Crystal record: HfZr5N4 (Pm)

HfZr5N4 was derived from Hf3N2 (R-3m) by replacing 83.3% of the Hf by Zr in an ordered pattern.

We optimised the atoms and lattice with plane-wave r2SCAN in VASP, keeping the symmetry. For comparison we relaxed it with PBE (VASP) and the machine-learned potential PET-MAD-S 1.6.

Computing times, on virtual CPUs of a shared server
Method | k-points | One run
r2SCAN (VASP) | 10×6×4 | 3.7 min on 4 CPUs
PBE (VASP) | 10×6×4 | 4.6 min on 2 CPUs
rSCAN (VASP) | 10×6×4 | 3.9 min on 4 CPUs
PET-MAD-S 1.6 | n/a | under 1 s on 1 CPU
One run is the wall time to compute the 10-atom cell from scratch, at fixed geometry with those k-points, plus any analysis of its bands, orbitals and charges, which differs between methods.

The density of states is a broadened average over interpolated bands, and can be 20% or more from the value at the Fermi level itself.

Monoclinic, Pm (No. 6), with a = 5.637 Å, b = 3.256 Å, c = 8.082 Å, β = 103.4°
N 1b (0.888, 1/2, 0.166), 1a (0.389, 0, 0.166), 1b (0.106, 1/2, 0.833), 1a (0.615, 0, 0.831)
Zr 1a (0.223, 0, 0.664), 1a (0.777, 0, 0.337), 1b (0.278, 1/2, 0.334), 1a (0.000, 0, 0.001), 1b (0.500, 1/2, 0.000)
Hf 1b (0.724, 1/2, 0.668)

At 0 K, PET-MAD-S 1.6 finds no imaginary vibration in a supercell of 80 atoms.

Method | Formation energy (eV/atom) | Volume per atom (Å³) | Bulk modulus (GPa) | Density of states within 0.4 eV of E_F (states/eV per atom)
r2SCAN | −1.648 | 14.43 | n/a | 0.41
PBE | −1.451 | 14.52 | n/a | 0.50
PET-MAD-S 1.6 | −1.572 | 14.67 | 147 | n/a

It has no band gap in r2SCAN, and the states at the Fermi level are mainly Zr d.